Relaxed structures: CrSbS3

Films of CrSbS3 with (001) faces were cut to different thicknesses. Each has the bulk's composition, and bare surfaces. The in-plane lattice was held at the bulk's, and all atoms relaxed.

CrSbS3 (Pnma), spin-polarized, relaxed in HSE06:
{"group": "Pnma", "cell": {"a": 8.874, "b": 3.633, "c": 12.968}, "sites": [["Cr", "4c", 0.154, 0.25, 0.9549], ["S", "4c", 0.0006, 0.25, 0.1049], ["S", "4c", 0.1737, 0.25, 0.5104], ["S", "4c", 0.2139, 0.75, 0.2901], ["Sb", "4c", 0.0348, 0.25, 0.3415]]}

CrSbS3 (Pnma), spin-polarized, relaxed in PBEsol:
{"group": "Pnma", "cell": {"a": 8.582, "b": 3.609, "c": 12.523}, "sites": [["Cr", "4c", 0.1607, 0.25, 0.9561], ["S", "4c", 0.004, 0.75, 0.8947], ["S", "4c", 0.17, 0.25, 0.5132], ["S", "4c", 0.2101, 0.75, 0.2884], ["Sb", "4c", 0.0137, 0.25, 0.3353]]}

CrSbS3 (Pnma), spin-polarized, relaxed in r2SCAN+rVV10:
{"group": "Pnma", "cell": {"a": 8.768, "b": 3.634, "c": 12.756}, "sites": [["Cr", "4c", 0.1571, 0.25, 0.9549], ["S", "4c", 0.0004, 0.75, 0.894], ["S", "4c", 0.1718, 0.25, 0.5116], ["S", "4c", 0.2117, 0.75, 0.2878], ["Sb", "4c", 0.0259, 0.25, 0.3376]]}

The (001) surface of CrSbS3 (Pnma), 6.3 Å film, spin-polarized, relaxed in HSE06:
10
Lattice="8.8714 0 0 0 3.6328 0 0 0 18.3001" pbc="T T F"
S 2.594 0.908 6.343
Sb 4.11 2.725 7.179
S 8.784 2.725 7.782
Cr 1.281 0.908 8.501
S 6 0.908 9.03
S 2.872 2.725 9.27
Cr 7.59 2.725 9.799
S 0.087 0.908 10.518
Sb 4.762 0.908 11.121
S 6.278 2.725 11.957

The (001) surface of CrSbS3 (Pnma), 6.3 Å film, spin-polarized, relaxed in PBEsol:
10
Lattice="8.5816 0 0 0 3.6091 0 0 0 18.3001" pbc="T T F"
S 2.543 0.902 6.421
Sb 4.129 2.707 7.208
S 8.511 2.707 7.802
Cr 1.265 0.902 8.514
S 5.778 0.902 9.011
S 2.803 2.707 9.289
Cr 7.317 2.707 9.786
S 0.07 0.902 10.498
Sb 4.452 0.902 11.092
S 6.039 2.707 11.879

The (001) surface of CrSbS3 (Pnma), 6.3 Å film, spin-polarized, relaxed in r2SCAN:
10
Lattice="8.8816 0 0 0 3.6439 0 0 0 18.3001" pbc="T T F"
S 2.596 0.911 6.346
Sb 4.13 2.733 7.175
S 8.795 2.733 7.782
Cr 1.281 0.911 8.501
S 6.007 0.911 9.028
S 2.874 2.733 9.272
Cr 7.6 2.733 9.799
S 0.087 0.911 10.518
Sb 4.752 0.911 11.125
S 6.285 2.733 11.954

The (001) surface of CrSbS3 (Pnma), 6.3 Å film, spin-polarized, relaxed in r2SCAN+rVV10:
10
Lattice="8.7674 0 0 0 3.6337 0 0 0 18.3001" pbc="T T F"
S 2.582 0.908 6.352
Sb 4.125 2.725 7.175
S 8.668 2.725 7.776
Cr 1.271 0.908 8.494
S 5.916 0.908 9.034
S 2.852 2.725 9.267
Cr 7.497 2.725 9.806
S 0.099 0.908 10.524
Sb 4.642 0.908 11.125
S 6.185 2.725 11.949

The (001) surface of CrSbS3 (Pnma), 12.5 Å film, spin-polarized, relaxed in HSE06:
20
Lattice="8.8714 0 0 0 3.6328 0 0 0 24.5616" pbc="T T F"
S 2.613 0.908 6.276
Sb 4.135 2.725 7.122
S 8.805 2.725 7.654
Cr 1.309 0.908 8.392
S 5.964 0.908 8.935
S 2.861 2.725 9.193
Cr 7.523 2.725 9.621
S 0.017 0.908 10.384
Sb 4.767 0.908 11.154
S 6.36 2.725 11.791
S 1.924 2.725 12.77
Sb 0.331 0.908 13.407
S 4.453 0.908 14.178
Cr 3.088 2.725 14.94
S 7.297 2.725 15.368
S 1.529 0.908 15.626
Cr 5.745 0.908 16.169
S 4.37 2.725 16.907
Sb 8.571 2.725 17.44
S 7.049 0.908 18.286

The (001) surface of CrSbS3 (Pnma), 12.5 Å film, spin-polarized, relaxed in PBEsol:
20
Lattice="8.5816 0 0 0 3.6091 0 0 0 24.5616" pbc="T T F"
S 2.561 0.902 6.457
Sb 4.154 2.707 7.264
S 8.545 2.707 7.782
Cr 1.313 0.902 8.516
S 5.747 0.902 9.018
S 2.799 2.707 9.33
Cr 7.238 2.707 9.694
S 8.567 0.902 10.449
Sb 4.438 0.902 11.276
S 6.127 2.707 11.825
S 1.836 2.707 12.736
Sb 0.148 0.902 13.286
S 4.276 0.902 14.113
Cr 2.948 2.707 14.868
S 7.089 2.707 15.232
S 1.456 0.902 15.544
Cr 5.604 0.902 16.046
S 4.254 2.707 16.78
Sb 8.444 2.707 17.298
S 6.852 0.902 18.105

The (001) surface of CrSbS3 (Pnma), 12.5 Å film, spin-polarized, relaxed in r2SCAN:
20
Lattice="8.8816 0 0 0 3.6439 0 0 0 24.5616" pbc="T T F"
S 2.619 0.911 6.293
Sb 4.159 2.733 7.136
S 8.817 2.733 7.667
Cr 1.314 0.911 8.405
S 5.975 0.911 8.946
S 2.863 2.733 9.211
Cr 7.528 2.733 9.629
S 0.013 0.911 10.393
Sb 4.752 0.911 11.189
S 6.368 2.733 11.804
S 1.927 2.733 12.758
Sb 0.312 0.911 13.372
S 4.453 0.911 14.169
Cr 3.087 2.733 14.932
S 7.304 2.733 15.35
S 1.534 0.911 15.616
Cr 5.755 0.911 16.157
S 4.376 2.733 16.895
Sb 8.6 2.733 17.425
S 7.06 0.911 18.268

The (001) surface of CrSbS3 (Pnma), 12.5 Å film, spin-polarized, relaxed in r2SCAN+rVV10:
20
Lattice="8.7674 0 0 0 3.6337 0 0 0 24.5616" pbc="T T F"
S 2.606 0.908 6.332
Sb 4.156 2.725 7.173
S 8.696 2.725 7.689
Cr 1.31 0.908 8.429
S 5.88 0.908 8.976
S 2.842 2.725 9.243
Cr 7.419 2.725 9.655
S 0.014 0.908 10.418
Sb 4.642 0.908 11.228
S 6.273 2.725 11.825
S 1.889 2.725 12.737
Sb 0.258 0.908 13.333
S 4.398 0.908 14.144
Cr 3.035 2.725 14.907
S 7.226 2.725 15.319
S 1.496 0.908 15.586
Cr 5.694 0.908 16.133
S 4.312 2.725 16.873
Sb 8.539 2.725 17.389
S 6.99 0.908 18.229

The (001) surface of CrSbS3 (Pnma), 18.8 Å film, spin-polarized, relaxed in HSE06:
30
Lattice="8.8714 0 0 0 3.6328 0 0 0 30.8232" pbc="T T F"
S 2.6 0.908 6.161
Sb 4.123 2.725 7.004
S 8.797 2.725 7.54
Cr 1.298 0.908 8.28
S 5.958 0.908 8.813
S 2.853 2.725 9.078
Cr 7.517 2.725 9.507
S 0.009 0.908 10.274
Sb 4.755 0.908 11.024
S 6.344 2.725 11.672
S 1.899 2.725 12.686
Sb 0.307 0.908 13.348
S 4.44 0.908 14.056
Cr 3.065 2.725 14.826
S 7.335 2.725 15.281
S 1.536 0.908 15.542
Cr 5.806 0.908 15.997
S 4.431 2.725 16.768
Sb 8.564 2.725 17.475
S 6.972 0.908 18.137
S 2.527 0.908 19.151
Sb 4.116 2.725 19.799
S 8.862 2.725 20.55
Cr 1.355 0.908 21.316
S 6.019 0.908 21.745
S 2.914 2.725 22.01
Cr 7.574 2.725 22.543
S 0.075 0.908 23.283
Sb 4.749 0.908 23.819
S 6.271 2.725 24.663

The (001) surface of CrSbS3 (Pnma), 18.8 Å film, spin-polarized, relaxed in PBEsol:
30
Lattice="8.5816 0 0 0 3.6091 0 0 0 30.8232" pbc="T T F"
S 2.545 0.902 6.457
Sb 4.138 2.707 7.258
S 8.532 2.707 7.783
Cr 1.297 0.902 8.518
S 5.738 0.902 9.009
S 2.785 2.707 9.326
Cr 7.23 2.707 9.695
S 8.556 0.902 10.456
Sb 4.426 0.902 11.256
S 6.109 2.707 11.82
S 1.806 2.707 12.756
Sb 0.117 0.902 13.336
S 4.256 0.902 14.1
Cr 2.906 2.707 14.862
S 7.127 2.707 15.251
S 1.455 0.902 15.572
Cr 5.676 0.902 15.961
S 4.326 2.707 16.724
Sb 8.464 2.707 17.487
S 6.776 0.902 18.067
S 2.473 0.902 19.003
Sb 4.156 2.707 19.567
S 0.026 2.707 20.367
Cr 1.352 0.902 21.128
S 5.796 0.902 21.497
S 2.843 2.707 21.814
Cr 7.284 2.707 22.305
S 0.049 0.902 23.041
Sb 4.443 0.902 23.565
S 6.037 2.707 24.367

The (001) surface of CrSbS3 (Pnma), 18.8 Å film, spin-polarized, relaxed in r2SCAN:
30
Lattice="8.8816 0 0 0 3.6439 0 0 0 30.8232" pbc="T T F"
S 2.605 0.911 6.197
Sb 4.146 2.733 7.036
S 8.807 2.733 7.572
Cr 1.301 0.911 8.312
S 5.968 0.911 8.841
S 2.853 2.733 9.114
Cr 7.521 2.733 9.535
S 0.003 0.911 10.303
Sb 4.74 0.911 11.073
S 6.35 2.733 11.702
S 1.901 2.733 12.687
Sb 0.286 0.911 13.33
S 4.441 0.911 14.06
Cr 3.061 2.733 14.83
S 7.339 2.733 15.278
S 1.542 0.911 15.546
Cr 5.821 0.911 15.994
S 4.441 2.733 16.763
Sb 8.595 2.733 17.493
S 6.981 0.911 18.136
S 2.531 0.911 19.121
Sb 4.142 2.733 19.75
S 8.878 2.733 20.521
Cr 1.361 0.911 21.288
S 6.028 0.911 21.709
S 2.914 2.733 21.982
Cr 7.581 2.733 22.511
S 0.074 0.911 23.251
Sb 4.736 0.911 23.787
S 6.277 2.733 24.626

The (001) surface of CrSbS3 (Pnma), 18.8 Å film, spin-polarized, relaxed in r2SCAN+rVV10:
30
Lattice="8.7674 0 0 0 3.6337 0 0 0 30.8232" pbc="T T F"
S 2.589 0.908 6.271
Sb 4.14 2.725 7.108
S 8.683 2.725 7.628
Cr 1.294 0.908 8.37
S 5.87 0.908 8.907
S 2.829 2.725 9.18
Cr 7.409 2.725 9.594
S 0.003 0.908 10.363
Sb 4.627 0.908 11.15
S 6.256 2.725 11.758
S 1.858 2.725 12.7
Sb 0.228 0.908 13.328
S 4.379 0.908 14.064
Cr 3.001 2.725 14.836
S 7.266 2.725 15.269
S 1.501 0.908 15.554
Cr 5.766 0.908 15.988
S 4.388 2.725 16.759
Sb 8.54 2.725 17.495
S 6.909 0.908 18.123
S 2.512 0.908 19.065
Sb 4.14 2.725 19.673
S 8.765 2.725 20.461
Cr 1.358 0.908 21.229
S 5.938 0.908 21.643
S 2.898 2.725 21.916
Cr 7.473 2.725 22.453
S 0.084 0.908 23.196
Sb 4.628 0.908 23.716
S 6.178 2.725 24.553
